Relaxed structures: CaGeO3

A uniaxial stress strained CaGeO3 along [001]. Positive strain is tensile. The atoms and the rest of the lattice relaxed, so that the only stress is the imposed one.

CaGeO3 (Pnma), -0.5% uniaxial strain along [001], relaxed in r2SCAN:
{"group": "Pnma", "cell": {"a": 5.291, "b": 7.462, "c": 5.235}, "sites": [["Ca", "4c", 0.0363, 0.25, 0.4923], ["Ge", "4a", 0, 0, 0], ["O", "4c", 0.0118, 0.75, 0.067], ["O", "8d", 0.2136, 0.5349, 0.7127]]}

CaGeO3 (Pnma), -0.5% uniaxial strain along [001], relaxed in PBEsol:
{"group": "Pnma", "cell": {"a": 5.311, "b": 7.466, "c": 5.233}, "sites": [["Ca", "4c", 0.0421, 0.25, 0.4906], ["Ge", "4a", 0, 0, 0], ["O", "4c", 0.0151, 0.75, 0.0732], ["O", "8d", 0.2108, 0.5382, 0.7095]]}

CaGeO3 (Pnma), -0.5% uniaxial strain along [001], relaxed in r2SCAN+D3(BJ):
{"group": "Pnma", "cell": {"a": 5.273, "b": 7.439, "c": 5.219}, "sites": [["Ca", "4c", 0.0362, 0.25, 0.4924], ["Ge", "4a", 0, 0, 0], ["O", "4c", 0.0114, 0.75, 0.067], ["O", "8d", 0.2134, 0.5349, 0.7126]]}

CaGeO3 (Pnma), +0.5% uniaxial strain along [001], relaxed in r2SCAN:
{"group": "Pnma", "cell": {"a": 5.28, "b": 7.435, "c": 5.287}, "sites": [["Ca", "4c", 0.0338, 0.25, 0.4937], ["Ge", "4a", 0, 0, 0], ["O", "4c", 0.0118, 0.75, 0.0682], ["O", "8d", 0.2155, 0.5354, 0.7145]]}

CaGeO3 (Pnma), +0.5% uniaxial strain along [001], relaxed in PBEsol:
{"group": "Pnma", "cell": {"a": 5.298, "b": 7.442, "c": 5.286}, "sites": [["Ca", "4c", 0.0396, 0.25, 0.492], ["Ge", "4a", 0, 0, 0], ["O", "4c", 0.0151, 0.75, 0.0742], ["O", "8d", 0.2125, 0.5386, 0.7112]]}

CaGeO3 (Pnma), +0.5% uniaxial strain along [001], relaxed in r2SCAN+D3(BJ):
{"group": "Pnma", "cell": {"a": 5.262, "b": 7.412, "c": 5.271}, "sites": [["Ca", "4c", 0.0336, 0.25, 0.4938], ["Ge", "4a", 0, 0, 0], ["O", "4c", 0.0114, 0.75, 0.0683], ["O", "8d", 0.2153, 0.5354, 0.7145]]}

CaGeO3 (Pnma), +1% uniaxial strain along [001], relaxed in r2SCAN:
{"group": "Pnma", "cell": {"a": 5.276, "b": 7.422, "c": 5.313}, "sites": [["Ca", "4c", 0.0326, 0.25, 0.4944], ["Ge", "4a", 0, 0, 0], ["O", "4c", 0.0117, 0.75, 0.0687], ["O", "8d", 0.2164, 0.5356, 0.7154]]}

CaGeO3 (Pnma), +1% uniaxial strain along [001], relaxed in PBEsol:
{"group": "Pnma", "cell": {"a": 5.292, "b": 7.43, "c": 5.312}, "sites": [["Ca", "4c", 0.0383, 0.25, 0.4926], ["Ge", "4a", 0, 0, 0], ["O", "4c", 0.0151, 0.75, 0.0747], ["O", "8d", 0.2133, 0.5387, 0.712]]}

CaGeO3 (Pnma), +1% uniaxial strain along [001], relaxed in r2SCAN+D3(BJ):
{"group": "Pnma", "cell": {"a": 5.257, "b": 7.4, "c": 5.297}, "sites": [["Ca", "4c", 0.0324, 0.25, 0.4944], ["Ge", "4a", 0, 0, 0], ["O", "4c", 0.0113, 0.75, 0.0688], ["O", "8d", 0.2163, 0.5356, 0.7154]]}

CaGeO3 (Pnma), +1% uniaxial strain along [001], other dimensions held, relaxed in r2SCAN:
{"group": "Pnma", "cell": {"a": 5.286, "b": 7.448, "c": 5.313}, "sites": [["Ca", "4c", 0.033, 0.25, 0.4941], ["Ge", "4a", 0, 0, 0], ["O", "4c", 0.0119, 0.75, 0.0683], ["O", "8d", 0.216, 0.5354, 0.715]]}

CaGeO3 (Pnma), +1% uniaxial strain along [001], other dimensions held, relaxed in PBEsol:
{"group": "Pnma", "cell": {"a": 5.304, "b": 7.454, "c": 5.312}, "sites": [["Ca", "4c", 0.0388, 0.25, 0.4924], ["Ge", "4a", 0, 0, 0], ["O", "4c", 0.0153, 0.75, 0.0744], ["O", "8d", 0.2131, 0.5387, 0.7117]]}

CaGeO3 (Pnma), +1% uniaxial strain along [001], other dimensions held, relaxed in r2SCAN+D3(BJ):
{"group": "Pnma", "cell": {"a": 5.268, "b": 7.426, "c": 5.297}, "sites": [["Ca", "4c", 0.0329, 0.25, 0.4942], ["Ge", "4a", 0, 0, 0], ["O", "4c", 0.0115, 0.75, 0.0684], ["O", "8d", 0.2159, 0.5354, 0.715]]}
